Relaxed structures: YNi2B2C

Shear strain was applied to YNi2B2C between [001] and [100]. The strain is the decrease of the right angle between them, in hundredths of a radian. Indices refer to the conventional cell of the ordered crystal (I4/mmm). Only the atoms relaxed in the strained cells.

YNi2B2C (I4/mmm), relaxed in LDA (CP2K):
{"group": "I4/mmm", "cell": {"a": 3.471, "c": 10.179}, "sites": [["B", "4e", 0, 0, 0.1452], ["C", "2a", 0, 0, 0], ["Ni", "4d", 0, 0.5, 0.25], ["Y", "2b", 0, 0, 0.5]]}

YNi2B2C (I4/mmm), +1.5% shear strain between [001] and [100], relaxed in r2SCAN (VASP):
{"group": "C2/m", "cell": {"a": 10.915, "b": 3.524, "c": 3.524, "beta": 107.97}, "sites": [["B", "4i", 0.1438, 0, 0.1455], ["C", "2a", 0, 0, 0], ["Ni", "4i", 0.25, 0, 0.7489], ["Y", "2d", 0, 0.5, 0.5]]}

YNi2B2C (I4/mmm), +1.5% shear strain between [001] and [100], relaxed in PBEsol (VASP):
{"group": "C2/m", "cell": {"a": 10.831, "b": 3.507, "c": 3.507, "beta": 108.03}, "sites": [["B", "4i", 0.1449, 0, 0.1471], ["C", "2a", 0, 0, 0], ["Ni", "4i", 0.25, 0, 0.749], ["Y", "2d", 0, 0.5, 0.5]]}

YNi2B2C (I4/mmm), +1.5% shear strain between [001] and [100], relaxed in LDA (CP2K):
{"group": "C2/m", "cell": {"a": 10.706, "b": 3.471, "c": 3.471, "beta": 108.06}, "sites": [["B", "4i", 0.1451, 0, 0.1472], ["C", "2a", 0, 0, 0], ["Ni", "4i", 0.25, 0, 0.749], ["Y", "2d", 0, 0.5, 0.5]]}

YNi2B2C (I4/mmm), +3% shear strain between [001] and [100], relaxed in r2SCAN (VASP):
{"group": "C2/m", "cell": {"a": 10.866, "b": 3.524, "c": 3.524, "beta": 107.2}, "sites": [["B", "4i", 0.1438, 0, 0.1472], ["C", "2a", 0, 0, 0], ["Ni", "4i", 0.2499, 0, 0.7478], ["Y", "2d", 0, 0.5, 0.5]]}

YNi2B2C (I4/mmm), +3% shear strain between [001] and [100], relaxed in PBEsol (VASP):
{"group": "C2/m", "cell": {"a": 10.781, "b": 3.507, "c": 3.508, "beta": 107.26}, "sites": [["B", "4i", 0.1449, 0, 0.1492], ["C", "2a", 0, 0, 0], ["Ni", "4i", 0.2499, 0, 0.748], ["Y", "2d", 0, 0.5, 0.5]]}

YNi2B2C (I4/mmm), +3% shear strain between [001] and [100], relaxed in LDA (CP2K):
{"group": "C2/m", "cell": {"a": 10.657, "b": 3.471, "c": 3.472, "beta": 107.28}, "sites": [["B", "4i", 0.1451, 0, 0.1493], ["C", "2a", 0, 0, 0], ["Ni", "4i", 0.2499, 0, 0.748], ["Y", "2d", 0, 0.5, 0.5]]}

YNi2B2C (I4/mmm), +4.5% shear strain between [001] and [100], relaxed in r2SCAN (VASP):
{"group": "C2/m", "cell": {"a": 10.817, "b": 3.524, "c": 3.524, "beta": 106.42}, "sites": [["B", "4i", 0.1438, 0, 0.1489], ["C", "2a", 0, 0, 0], ["Ni", "4i", 0.2498, 0, 0.7466], ["Y", "2d", 0, 0.5, 0.5]]}

YNi2B2C (I4/mmm), +4.5% shear strain between [001] and [100], relaxed in PBEsol (VASP):
{"group": "C2/m", "cell": {"a": 10.733, "b": 3.507, "c": 3.508, "beta": 106.48}, "sites": [["B", "4i", 0.1448, 0, 0.1513], ["C", "2a", 0, 0, 0], ["Ni", "4i", 0.2498, 0, 0.7469], ["Y", "2d", 0, 0.5, 0.5]]}

YNi2B2C (I4/mmm), +4.5% shear strain between [001] and [100], relaxed in LDA (CP2K):
{"group": "C2/m", "cell": {"a": 10.609, "b": 3.471, "c": 3.472, "beta": 106.51}, "sites": [["B", "4i", 0.1451, 0, 0.1513], ["C", "2a", 0, 0, 0], ["Ni", "4i", 0.2498, 0, 0.747], ["Y", "2d", 0, 0.5, 0.5]]}
